Sc2V2AlGaAs2 (P21)

This crystal was modelled from ScVAlAs (Pmn21; itself made from TiSi by substitution) by making a 2 + 2 superlattice of Al and Ga (100) planes (on the ordered crystal's own axes).

How was it computed?
VASP relaxed the cell in PBEsol, with PBE PAW potentials (Al, Sc_sv, V_sv, Ga_d, As), a 500 eV cutoff, Gaussian smearing of 0.1 eV. A copy was also relaxed with the machine-learned potential PET-OMAD-S.

Computing times, on virtual CPUs of a shared server
Method | k-points | One run
PBEsol (VASP) | 6×5×4 | 2.9 min on 8 CPUs
PET-OMAD-S | n/a | under 1 s on 1 CPU
One run is the wall time to compute the 16-atom cell from scratch, at fixed geometry with those k-points, plus any analysis of its bands, orbitals and charges, which differs between methods.

The density of states is a broadened average over interpolated bands, and can be 20% or more from the value at the Fermi level itself.

What does the calculation predict?
Method | Formation energy (eV/atom) | Volume per atom (Å³) | Bulk modulus (GPa) | Density of states within 0.4 eV of E_F (states/eV per atom)
PBEsol | −0.514 | 16.19 | n/a | 0.65
PET-OMAD-S | −0.501 | 16.18 | 113 | n/a

It has no band gap in PBEsol, and the states at the Fermi level are mainly V d.

What is known of its stability?
At 0 K, PET-OMAD-S finds no imaginary vibration in a supercell of 64 atoms.

Where are the atoms?
The crystal is monoclinic (P21). Its primitive cell in extended XYZ format, in Å:
16
Lattice="0 -5.1693 0 -6.7017 0 0 0 0 -7.4791" pbc="T T T"
Ga -4.596 -4.308 -5.608
Ga -2.105 -1.723 -3.741
Al -4.518 -4.402 -1.869
Al -2.184 -1.817 -0.001
Sc -6.184 -3.272 -0.022
Sc -6.196 -3.265 -3.716
Sc -0.506 -0.681 -5.633
Sc -0.518 -0.688 -1.847
V -3.849 -1.918 -5.549
V -3.862 -1.96 -1.936
V -2.84 -4.545 -7.413
V -2.853 -4.503 -3.8
As -5.167 -0.792 -0.01
As -5.223 -0.76 -3.731
As -1.479 -3.345 -5.618
As -1.535 -3.376 -1.86